Relaxed structures: SnGeSiN4

Films of SnGeSiN4 with (010) faces were cut to different thicknesses. Each has the bulk's composition, and bare surfaces. Indices refer to the conventional cell of the ordered crystal (P21/m). The in-plane lattice was held at the bulk's, and all atoms relaxed.

SnGeSiN4 (P21/m), relaxed in r2SCAN:
{"group": "P2_1/m", "cell": {"a": 8.094, "b": 3.119, "c": 8.196, "beta": 118.66}, "sites": [["Ge", "2e", 0.1571, 0.75, 0.7525], ["N", "2e", 0.0167, 0.25, 0.6913], ["N", "2e", 0.2899, 0.25, 0.35], ["N", "2e", 0.3143, 0.75, 0.6497], ["N", "2e", 0.3179, 0.75, 0.0027], ["Si", "2e", 0.2269, 0.75, 0.4122], ["Sn", "2e", 0.4046, 0.25, 0.1735]]}

SnGeSiN4 (P21/m), relaxed in PBE:
{"group": "P2_1/m", "cell": {"a": 8.168, "b": 3.149, "c": 8.272, "beta": 118.68}, "sites": [["Ge", "2e", 0.1567, 0.75, 0.7524], ["N", "2e", 0.0159, 0.25, 0.6917], ["N", "2e", 0.2901, 0.25, 0.3507], ["N", "2e", 0.3143, 0.75, 0.6496], ["N", "2e", 0.3183, 0.75, 0.0031], ["Si", "2e", 0.2274, 0.75, 0.4125], ["Sn", "2e", 0.4042, 0.25, 0.1735]]}

The (010) surface of SnGeSiN4 (P21/m), 4.7 Å film, relaxed in r2SCAN:
21
Lattice="8.1959 0.0011 0 -3.8827 7.1021 0 0 0 16.1495" pbc="T T F"
N 0.204 4.912 6.199
N 5.357 4.743 6.328
N 5.691 0.266 6.504
N 1.921 2.011 6.53
Sn 0.146 2.81 6.487
Ge -1.432 5.696 6.622
Si 1.582 5.786 6.765
Ge 5.692 1.225 8.075
Si 2.54 1.495 8.075
N 4.122 2.227 8.075
N -1.15 2.537 8.075
Sn 4.378 4.25 8.075
N 2.346 4.954 8.075
N -1.164 6.822 8.075
Si 1.582 5.786 9.384
Ge -1.432 5.696 9.527
N 5.691 0.266 9.646
N 1.921 2.011 9.62
Sn 0.146 2.81 9.663
N 5.357 4.743 9.821
N 0.204 4.912 9.951

The (010) surface of SnGeSiN4 (P21/m), 4.7 Å film, relaxed in PBE:
21
Lattice="8.2721 0 0 -3.9198 7.1659 0 0 0 16.1495" pbc="T T F"
N 0.211 4.957 6.185
N 5.42 4.758 6.296
N 5.724 0.271 6.474
N 1.955 2.047 6.511
Sn 0.142 2.826 6.458
Ge -1.445 5.75 6.602
Si 1.593 5.841 6.76
Ge 5.743 1.224 8.075
Si 2.554 1.516 8.075
N 4.153 2.248 8.075
N -1.159 2.544 8.075
Sn 4.434 4.292 8.075
N 2.382 5.011 8.075
N -1.208 6.895 8.075
Si 1.593 5.841 9.39
Ge -1.445 5.75 9.548
N 1.955 2.047 9.638
N 5.724 0.271 9.675
Sn 0.142 2.826 9.692
N 5.42 4.758 9.853
N 0.211 4.957 9.964

The (010) surface of SnGeSiN4 (P21/m), 6.3 Å film, relaxed in r2SCAN:
28
Lattice="8.1959 0.0011 0 -3.8827 7.1021 0 0 0 17.7242" pbc="T T F"
N 5.556 4.647 6.261
N 0.248 4.928 6.269
N 5.604 0.22 6.517
N 1.912 2.208 6.563
Sn 0.097 2.883 6.6
Ge -1.353 5.721 6.715
Si 1.604 5.754 6.905
Sn 4.395 4.23 7.851
Ge 5.667 1.212 7.998
Si 2.523 1.561 8.002
N 4.131 2.224 8.146
N -1.106 2.366 8.128
N 2.516 5.056 8.147
N -1.327 6.906 8.086
N 5.64 0.197 9.638
N 1.798 2.047 9.577
N 5.419 4.737 9.596
N 0.182 4.879 9.578
Si 1.79 5.542 9.722
Ge -1.353 5.892 9.726
Sn -0.082 2.874 9.873
Si 2.709 1.349 10.82
Ge 5.666 1.382 11.009
Sn 4.216 4.22 11.124
N 2.401 4.895 11.161
N -1.291 6.884 11.207
N 4.065 2.175 11.455
N -1.243 2.456 11.463

The (010) surface of SnGeSiN4 (P21/m), 6.3 Å film, relaxed in PBE:
28
Lattice="8.2721 0 0 -3.9198 7.1659 0 0 0 17.7242" pbc="T T F"
N 5.595 4.685 6.227
N 0.251 4.965 6.24
N 5.645 0.212 6.482
N 1.951 2.232 6.535
Sn 0.107 2.89 6.556
Ge -1.369 5.763 6.696
Si 1.61 5.8 6.897
Sn 4.439 4.27 7.852
Ge 5.722 1.215 7.981
Si 2.546 1.571 7.995
N 4.167 2.24 8.132
N -1.118 2.394 8.108
N 2.535 5.099 8.147
N -1.349 6.967 8.081
N 5.702 0.198 9.644
N 1.818 2.067 9.577
N 5.47 4.772 9.617
N 0.186 4.926 9.592
Si 1.807 5.595 9.729
Ge -1.37 5.951 9.743
Sn -0.087 2.896 9.872
Si 2.743 1.366 10.828
Ge 5.722 1.403 11.028
Sn 4.245 4.275 11.168
N 2.401 4.934 11.189
N -1.293 6.954 11.242
N 4.101 2.201 11.484
N -1.243 2.481 11.497

The (010) surface of SnGeSiN4 (P21/m), 7.9 Å film, relaxed in r2SCAN:
35
Lattice="8.1959 0.0011 0 -3.8827 7.1021 0 0 0 19.299" pbc="T T F"
N 5.506 4.718 6.259
N 0.244 4.893 6.27
N 5.621 0.172 6.548
Sn 0.026 2.82 6.457
N 1.863 2.204 6.644
Ge -1.346 5.72 6.692
Si 1.617 5.701 6.903
Sn 4.454 4.214 7.92
Ge 5.621 1.176 8.037
N -1.228 2.457 8.023
Si 2.508 1.557 8.09
N 4.105 2.221 8.089
N -1.264 6.905 8.081
N 2.517 4.981 8.153
N 5.717 0.2 9.649
N 1.751 1.915 9.649
Sn -0.069 2.841 9.649
N 0.197 4.891 9.649
N 5.342 4.884 9.649
Si 1.819 5.557 9.649
Ge -1.351 5.909 9.649
N 2.517 4.981 11.146
Si 2.508 1.557 11.209
N 4.105 2.221 11.21
N -1.264 6.905 11.218
Ge 5.621 1.176 11.262
N -1.228 2.457 11.276
Sn 4.454 4.214 11.379
Si 1.617 5.701 12.396
Ge -1.346 5.72 12.607
N 1.863 2.204 12.655
N 5.621 0.172 12.751
Sn 0.026 2.82 12.842
N 5.506 4.718 13.04
N 0.244 4.893 13.029

The (010) surface of SnGeSiN4 (P21/m), 7.9 Å film, relaxed in PBE:
35
Lattice="8.2721 0 0 -3.9198 7.1659 0 0 0 19.299" pbc="T T F"
N 5.549 4.755 6.207
N 0.25 4.935 6.235
Sn 0.038 2.832 6.411
N 5.663 0.172 6.507
N 1.904 2.227 6.612
Ge -1.361 5.764 6.659
Si 1.621 5.755 6.889
Sn 4.498 4.258 7.9
Ge 5.679 1.183 8.017
N -1.241 2.489 8.003
Si 2.529 1.569 8.078
N 4.14 2.241 8.073
N 2.539 5.028 8.142
N -1.286 6.969 8.065
N 5.775 0.202 9.649
N 1.77 1.93 9.649
Sn -0.071 2.864 9.649
N 0.201 4.937 9.649
N 5.384 4.93 9.649
Si 1.834 5.609 9.649
Ge -1.367 5.961 9.649
Si 2.529 1.569 11.221
N 4.14 2.241 11.226
N 2.539 5.028 11.157
N -1.286 6.969 11.234
Ge 5.679 1.183 11.282
N -1.241 2.489 11.296
Sn 4.498 4.258 11.399
Si 1.621 5.755 12.41
Ge -1.361 5.764 12.64
N 1.904 2.227 12.687
N 5.663 0.172 12.792
Sn 0.038 2.832 12.888
N 5.549 4.755 13.092
N 0.25 4.935 13.064
